Mg3STe2 (I-4m2)

Mg3STe2 was modelled from Zn3STe2 (I-4m2; itself made from ZnTe by substitution) by replacing Zn by Mg.

Method
VASP relaxed the cell in PBE, with PBE PAW potentials (Mg, S, Te), a 450 eV cutoff, Gaussian smearing of 0.02 eV. That geometry also served for the hybrid B3LYP (VASP) and LAK (VASP). A copy was also relaxed with the machine-learned potential MACE-MPA-0.

Computing times, on virtual CPUs of a shared server
Method | k-points | One run
PBE (VASP) | 6×6×6 | 94 s on 1 CPU
LAK (VASP) | 6×6×6 | 12 min on 1 CPU
B3LYP (VASP) | 3×3×3 | 3.9 min on 1 CPU
MACE-MPA-0 | n/a | under 1 s on 1 CPU
One run is the wall time to compute the 6-atom cell from scratch, at fixed geometry with those k-points, plus any analysis of its bands, orbitals and charges, which differs between methods.

Spin-orbit coupling is left out of the properties listed below, though the crystal holds Te. The formation energy's elemental references include the S8 molecule.

Properties
Band gap (eV): PBE gives 2.03, B3LYP gives 3.33, LAK gives 2.88
Formation energy (eV/atom): PBE gives −1.017, MACE-MPA-0 gives −1.039
Volume per atom (Å³): PBE gives 30.14, MACE-MPA-0 gives 30.46
Bulk modulus (GPa): PBE gives 40, MACE-MPA-0 gives 42
Harmonic-mean electron mass (m_e): PBE gives 0.215
Shear modulus (GPa): PBE gives 14, MACE-MPA-0 gives 15
Debye temperature from elasticity (K): PBE gives 221, MACE-MPA-0 gives 228
Highest TO phonon at Γ (cm⁻¹): PBE gives 309, MACE-MPA-0 gives 294

In PBE the gap is direct; the valence edge is mainly Te p; the conduction edge is mainly Mg s, Te s and S s.

Stability
At 0 K, PBE finds no imaginary vibration at the zone centre.

Structure
Tetragonal, I-4m2 (No. 119), with a = 4.430 Å, c = 18.432 Å
S 2c (0, 1/2, 1/4)
Mg 4e (0, 0, 0.1834), 2b (0, 0, 1/2)
Te 4f (1/2, 0, 0.0919)